Relaxed structures: V4InC2Sb

In V4InC2Sb, one In atom in 4 was replaced by Zn or Hg. All runs used one cell of 32 atoms, in which the atoms and the lattice relaxed.

V4InC2Sb (P-6m2), relaxed in PBEsol:
{"group": "P-6m2", "cell": {"a": 3.073, "c": 12.821}, "sites": [["C", "2i", "2/3", "1/3", 0.2553], ["In", "1a", 0, 0, 0], ["Sb", "1d", "1/3", "2/3", 0.5], ["V", "2g", 0, 0, 0.3342], ["V", "2h", "1/3", "2/3", 0.1781]]}

V4InC2Sb (P-6m2), relaxed in HISS:
{"group": "P-6m2", "cell": {"a": 3.098, "c": 12.577}, "sites": [["C", "2i", "2/3", "1/3", 0.2557], ["In", "1a", 0, 0, 0], ["Sb", "1d", "1/3", "2/3", 0.5], ["V", "2g", 0, 0, 0.3312], ["V", "2h", "1/3", "2/3", 0.1821]]}

V4InC2Sb (P-6m2), relaxed in HSE06:
{"group": "P-6m2", "cell": {"a": 3.111, "c": 12.656}, "sites": [["C", "2h", "1/3", "2/3", 0.256], ["In", "1a", 0, 0, 0], ["Sb", "1f", "2/3", "1/3", 0.5], ["V", "2g", 0, 0, 0.3311], ["V", "2i", "2/3", "1/3", 0.1817]]}

Zn substituting for In in V4InC2Sb (P-6m2), 1 in 4, relaxed in r2SCAN:
{"group": "P-6m2", "cell": {"a": 6.189, "c": 12.791}, "sites": [["C", "2h", "1/3", "2/3", 0.2532], ["C", "6n", 0.333, 0.1665, 0.2546], ["In", "3j", 0.5004, 0.0008, 0], ["Sb", "1f", "2/3", "1/3", 0.5], ["Sb", "3k", 0.1669, 0.3337, 0.5], ["V", "2g", 0, 0, 0.3336], ["V", "2i", "2/3", "1/3", 0.1785], ["V", "6n", 0.0012, 0.5006, 0.3331], ["V", "6n", 0.1652, 0.3305, 0.1771], ["Zn", "1a", 0, 0, 0]]}

Zn substituting for In in V4InC2Sb (P-6m2), 1 in 4, relaxed in PBEsol:
{"group": "P-6m2", "cell": {"a": 6.101, "c": 12.83}, "sites": [["C", "2h", "1/3", "2/3", 0.2524], ["C", "6n", 0.3331, 0.1665, 0.2539], ["In", "3j", 0.5004, 0.0009, 0], ["Sb", "1f", "2/3", "1/3", 0.5], ["Sb", "3k", 0.1669, 0.3337, 0.5], ["V", "2g", 0, 0, 0.3339], ["V", "2i", "2/3", "1/3", 0.1765], ["V", "6n", 0.0013, 0.5007, 0.3335], ["V", "6n", 0.1652, 0.3305, 0.1751], ["Zn", "1a", 0, 0, 0]]}

Zn substituting for In in V4InC2Sb (P-6m2), 1 in 4, relaxed in HISS:
{"group": "P-6m2", "cell": {"a": 6.148, "c": 12.54}, "sites": [["C", "2h", "1/3", "2/3", 0.2542], ["C", "6n", 0.333, 0.1665, 0.2552], ["In", "3j", 0.5001, 0.0003, 0], ["Sb", "1f", "2/3", "1/3", 0.5], ["Sb", "3k", 0.1667, 0.3335, 0.5], ["V", "2g", 0, 0, 0.3343], ["V", "2i", "2/3", "1/3", 0.1811], ["V", "6n", 0.0007, 0.5004, 0.3341], ["V", "6n", 0.1655, 0.3309, 0.18], ["Zn", "1a", 0, 0, 0]]}

Zn substituting for In in V4InC2Sb (P-6m2), 1 in 4, relaxed in HSE06:
{"group": "P-6m2", "cell": {"a": 6.179, "c": 12.625}, "sites": [["C", "2h", "1/3", "2/3", 0.2543], ["C", "6n", 0.3331, 0.1665, 0.2553], ["In", "3j", 0.5001, 0.0003, 0], ["Sb", "1f", "2/3", "1/3", 0.5], ["Sb", "3k", 0.1668, 0.3336, 0.5], ["V", "2g", 0, 0, 0.3332], ["V", "2i", "2/3", "1/3", 0.1805], ["V", "6n", 0.0009, 0.5004, 0.3328], ["V", "6n", 0.1655, 0.3309, 0.1795], ["Zn", "1a", 0, 0, 0]]}

Hg substituting for In in V4InC2Sb (P-6m2), 1 in 4, relaxed in r2SCAN:
{"group": "P-6m2", "cell": {"a": 6.23, "c": 12.809}, "sites": [["C", "2h", "1/3", "2/3", 0.2559], ["C", "6n", 0.3335, 0.1668, 0.2559], ["Hg", "1a", 0, 0, 0], ["In", "3j", 0.5004, 0.0007, 0], ["Sb", "1f", "2/3", "1/3", 0.5], ["Sb", "3k", 0.1667, 0.3334, 0.5], ["V", "2g", 0, 0, 0.333], ["V", "2i", "2/3", "1/3", 0.1805], ["V", "6n", 0.0002, 0.5001, 0.3332], ["V", "6n", 0.1668, 0.3337, 0.1807]]}

Hg substituting for In in V4InC2Sb (P-6m2), 1 in 4, relaxed in PBEsol:
{"group": "P-6m2", "cell": {"a": 6.139, "c": 12.841}, "sites": [["C", "2h", "1/3", "2/3", 0.2552], ["C", "6n", 0.3335, 0.1668, 0.2554], ["Hg", "1a", 0, 0, 0], ["In", "3j", 0.5004, 0.0008, 0], ["Sb", "1f", "2/3", "1/3", 0.5], ["Sb", "3k", 0.1667, 0.3334, 0.5], ["V", "2g", 0, 0, 0.3342], ["V", "2i", "2/3", "1/3", 0.1785], ["V", "6n", 0.0003, 0.5002, 0.3345], ["V", "6n", 0.1667, 0.3335, 0.1786]]}

Hg substituting for In in V4InC2Sb (P-6m2), 1 in 4, relaxed in HISS:
{"group": "P-6m2", "cell": {"a": 6.179, "c": 12.608}, "sites": [["C", "2h", "1/3", "2/3", 0.2559], ["C", "6n", 0.3334, 0.1667, 0.2561], ["Hg", "1a", 0, 0, 0], ["In", "3j", 0.5003, 0.0006, 0], ["Sb", "1f", "2/3", "1/3", 0.5], ["Sb", "3k", 0.1666, 0.3333, 0.5], ["V", "2g", 0, 0, 0.3327], ["V", "2i", "2/3", "1/3", 0.1825], ["V", "6n", 0.0002, 0.5001, 0.3329], ["V", "6n", 0.1669, 0.3338, 0.1831]]}

Hg substituting for In in V4InC2Sb (P-6m2), 1 in 4, relaxed in HSE06:
{"group": "P-6m2", "cell": {"a": 6.208, "c": 12.684}, "sites": [["C", "2h", "1/3", "2/3", 0.2563], ["C", "6n", 0.3334, 0.1667, 0.2564], ["Hg", "1a", 0, 0, 0], ["In", "3j", 0.5003, 0.0007, 0], ["Sb", "1f", "2/3", "1/3", 0.5], ["Sb", "3k", 0.1667, 0.3334, 0.5], ["V", "2g", 0, 0, 0.3323], ["V", "2i", "2/3", "1/3", 0.182], ["V", "6n", 0.0001, 0.5001, 0.3325], ["V", "6n", 0.1669, 0.3337, 0.1824]]}
